Relaxed structures: VF2

One point defect at a time was put into VF2: V vacancy; H interstitial; C interstitial. The perfect cell has 24 atoms. Its lattice was held, and the atoms relaxed.

A neutral C interstitial in VF2 (P42/mnm), 24-atom cell, spin-polarized, relaxed in PBE (VASP):
25
Lattice="-4.8289 4.8289 0 -4.8289 -4.8289 0 4.8289 0 6.5728" pbc="T T T"
F -1.896 -0.763 0.443
F -3.827 3.78 1.435
V -2.312 -2.471 1.479
V -2.311 2.326 1.496
F -5.78 0.637 1.599
F -0.628 1.042 1.592
F -3.908 -1.344 1.878
F -3.109 -3.572 3.142
F -1.216 -1.76 3.059
F -3.437 1.432 3.092
V 0.178 -0.155 3.224
V -4.82 -0.148 3.2
F -1.535 3.251 3.253
C -1.046 0.643 4.348
F -0.875 -3.943 4.825
V -2.31 -2.442 4.755
F 1.02 -1.124 4.837
V -2.256 1.984 4.773
F -3.901 -1.026 4.855
V -0.181 0.251 6.015
F 1.556 1.438 6.341
F -0.918 2.135 6.335
F -1.394 -1.483 6.394
F -3.332 1.366 6.417
V -0.051 4.775 6.518
